Relaxed structures: Cd2SSe

A uniaxial stress strained Cd2SSe along [0001]. Positive strain is tensile. The atoms and the rest of the lattice relaxed, so that the only stress is the imposed one.

Cd2SSe (P3m1), relaxed in PBE (VASP):
{"group": "P3m1", "cell": {"a": 4.291, "c": 7.007}, "sites": [["Cd", "1a", 0, 0, 0.5108], ["Cd", "1c", "2/3", "1/3", 0.9896], ["S", "1a", 0, 0, 0.8779], ["Se", "1c", "2/3", "1/3", 0.3734]]}

Cd2SSe (P3m1), -1.5% uniaxial strain along [0001], relaxed in PBE (VASP):
{"group": "P3m1", "cell": {"a": 4.311, "c": 6.902}, "sites": [["Cd", "1a", 0, 0, 0.5089], ["Cd", "1c", "2/3", "1/3", 0.9872], ["S", "1a", 0, 0, 0.8803], ["Se", "1c", "2/3", "1/3", 0.3754]]}

Cd2SSe (P3m1), -0.75% uniaxial strain along [0001], relaxed in PBE (VASP):
{"group": "P3m1", "cell": {"a": 4.301, "c": 6.954}, "sites": [["Cd", "1a", 0, 0, 0.5099], ["Cd", "1c", "2/3", "1/3", 0.9884], ["S", "1a", 0, 0, 0.8791], ["Se", "1c", "2/3", "1/3", 0.3744]]}

Cd2SSe (P3m1), +0.75% uniaxial strain along [0001], relaxed in PBE (VASP):
{"group": "P3m1", "cell": {"a": 4.281, "c": 7.059}, "sites": [["Cd", "1a", 0, 0, 0.5117], ["Cd", "1c", "2/3", "1/3", 0.9906], ["S", "1a", 0, 0, 0.8769], ["Se", "1c", "2/3", "1/3", 0.3725]]}

Cd2SSe (P3m1), +1.5% uniaxial strain along [0001], relaxed in PBE (VASP):
{"group": "P3m1", "cell": {"a": 4.271, "c": 7.112}, "sites": [["Cd", "1a", 0, 0, 0.5126], ["Cd", "1c", "2/3", "1/3", 0.9916], ["S", "1a", 0, 0, 0.8759], ["Se", "1c", "2/3", "1/3", 0.3716]]}

Cd2SSe (P3m1), +1.5% uniaxial strain along [0001], other dimensions held, relaxed in PBE (VASP):
{"group": "P3m1", "cell": {"a": 4.291, "c": 7.112}, "sites": [["Cd", "1a", 0, 0, 0.5121], ["Cd", "1c", "2/3", "1/3", 0.9912], ["S", "1a", 0, 0, 0.8763], ["Se", "1c", "2/3", "1/3", 0.3722]]}
